Crystal record: WTa3S7Te (Pm)

WTa3S7Te was modelled from WMo3S7Te (Pm; itself made from MoS2 by substitution) by replacing Mo by Ta.

r2SCAN+rVV10: meta-GGA DFT (VASP), gave the structure
HSE06: hybrid DFT (VASP), at the r2SCAN+rVV10 geometry
rev-vdW-DF2: plane-wave DFT (VASP), relaxed for itself
MS-B86bl: meta-GGA DFT (VASP), at the r2SCAN+rVV10 geometry

Computing times, on virtual CPUs of a shared Intel Xeon server
Method | k-points | One run
r2SCAN+rVV10 (VASP) | 6×10×3 | 3.6 min on 16 CPUs
rev-vdW-DF2 (VASP) | 6×10×3 | 2.2 min on 6 CPUs
MS-B86bl (VASP) | 6×10×3 | 2.8 min on 6 CPUs
HSE06 (VASP) | 6×10×4 | 87 min on 16 CPUs
One run is the wall time to compute the 12-atom cell from scratch, at fixed geometry with those k-points, plus any analysis of its bands, orbitals and charges, which differs between methods. HSE06 (VASP) takes its exact exchange from every second k-point along each axis.

The formation energy's elemental references include the S8 molecule. HSE06 tends to make a metal's bands too wide and its moments too large, so a GGA is often nearer to measurement. MS-B86bl is a meta-GGA “made simple”, meant for molecules on metals. The density of states is a broadened average over interpolated bands, and can be 20% or more from the value at the Fermi level itself.

Method | Formation energy (eV/atom) | Volume per atom (Å³) | Density of states within 0.4 eV of E_F (states/eV per atom)
r2SCAN+rVV10 | −1.072 | 20.35 | 0.49
HSE06 | n/a | n/a | 0.35
rev-vdW-DF2 | −1.020 | 20.07 | 0.59
MS-B86bl | n/a | n/a | 0.53

It has no band gap in r2SCAN+rVV10. It has none in HSE06 either.

data_WTa3S7Te
_symmetry_space_group_name_H-M 'Pm'
_symmetry_Int_Tables_number 6
_cell_length_a 5.777
_cell_length_b 3.336
_cell_length_c 12.673
_cell_angle_alpha 90
_cell_angle_beta 90.3
_cell_angle_gamma 90
loop_
_atom_site_label
_atom_site_fract_x
_atom_site_fract_y
_atom_site_fract_z
S1 0.8298 0.5 0.3751
S2 0.1694 0.5 0.62
S3 0.1721 0.5 0.868
S4 0.3356 0 0.3861
S5 0.6654 0 0.6228
S6 0.3316 0 0.1401
S7 0.6678 0 0.8641
Ta1 0.843 0.5 0.7434
Ta2 0.1794 0.5 0.2636
Ta3 0.3272 0 0.7437
Te1 0.8264 0.5 0.1112
W1 0.6523 0 0.2617